Relaxed structures: AuIn3

The crystal structure of AuIn3 was changed from C2/m to P63/mmc or I4/mmm. The composition was held, and the atoms and the lattice relaxed within each structure's symmetry.

AuIn3 (P63/mmc), unstable to distortion according to a learned potential, relaxed in PBEsol (GPAW):
{"group": "P6_3/mmc", "cell": {"a": 6.936, "c": 4.468}, "sites": [["Au", "2d", "1/3", "2/3", 0.75], ["In", "6h", 0.1764, 0.3528, 0.25]]}

AuIn3 (I4/mmm), unstable to distortion according to a learned potential, relaxed in PBEsol (GPAW):
{"group": "I4/mmm", "cell": {"a": 4.509, "c": 8.771}, "sites": [["Au", "2a", 0, 0, 0], ["In", "2b", 0, 0, 0.5], ["In", "4d", 0, 0.5, 0.25]]}
